Crystal record: MgYRh2Sn2 (P-3m1)

This crystal was modelled from MgYRh2Ge2 (P-3m1) by replacing Ge by Sn.

r2SCAN: meta-GGA DFT (our DFT code), gave the structure
HSE06: hybrid DFT (our DFT code), relaxed for itself
PBEsol: plane-wave DFT (our DFT code), relaxed for itself
MACE-MPA-0: machine-learned potential, relaxed for itself

Computing times, on virtual CPUs of a shared AMD EPYC server
Method | k-points | One run
r2SCAN (our DFT code) | 11×11×6 | 74 s on 1 CPU
r2SCAN (VASP) | 11×11×6 | not given
PBEsol (our DFT code) | 11×11×6 | 50 s on 1 CPU
r2SCAN+SOC (our DFT code) | 11×11×6 | 63 s on 2 CPUs
MS0 (VASP) | 11×11×6 | not given
HSE06 (our DFT code) | 9×9×5 | 37 s on 6 CPUs
MACE-MPA-0 | n/a | under 1 s on 1 CPU
PBEsol+DMFT (w2dynamics) | 10×10×6 | not given
One run is the wall time to compute the 6-atom cell from scratch, at fixed geometry with those k-points, plus any analysis of its bands, orbitals and charges, which differs between methods. DMFT's k-points and times are for primitive cells, which can have fewer atoms, and one run covers its bands and all the iterations of its loop.

HSE06 tends to make a metal's bands too wide and its moments too large, so a GGA is often nearer to measurement. The density of states is a broadened average over interpolated bands, and can be 20% or more from the value at the Fermi level itself.

The crystal is trigonal (P-3m1). Its primitive cell in POSCAR format:
MgYRh2Sn2
1.0
4.449 0 0
-2.2245 3.8529 0
0 0 7.023
Mg Sn Y Rh
1 2 1 2
Direct
0 0 0.5
0.3333 0.6667 0.7416
0.6667 0.3333 0.2584
0 0 0
0.3333 0.6667 0.36
0.6667 0.3333 0.64

At 0 K, PBEsol finds no imaginary vibration at the zone centre.

Property | Method and value
Formation energy (eV/atom) | r2SCAN gives −0.722, HSE06 gives −0.826, PBEsol gives −0.691, MACE-MPA-0 gives −0.687
Volume per atom (Å³) | r2SCAN gives 20.06, HSE06 gives 19.93, PBEsol gives 19.53, MACE-MPA-0 gives 20.36
Bulk modulus (GPa) | r2SCAN gives 98, HSE06 gives 97, PBEsol gives 99, MACE-MPA-0 gives 93
Density of states at E_F (states/eV per atom) | r2SCAN gives 0.44, HSE06 gives 0.36, PBEsol gives 0.47
Shear modulus (GPa) | r2SCAN gives 44, HSE06 gives 45, PBEsol gives 45, MACE-MPA-0 gives 37
Debye temperature from elasticity (K) | r2SCAN gives 294, HSE06 gives 295, PBEsol gives 294, MACE-MPA-0 gives 272
Highest phonon at Γ (cm⁻¹) | HSE06 gives 288, PBEsol gives 284, MACE-MPA-0 gives 241

It has no band gap in r2SCAN. It has none in HSE06 either. Dynamical mean-field theory (PBEsol+DMFT in w2dynamics; U = 4.5 eV and J = 0.67 eV on Rh d) describes the paramagnet at 600 K. Such results depend on U and J. The paramagnet is a Fermi liquid. It has a mass enhancement of 1.1 and no large unscreened d moment.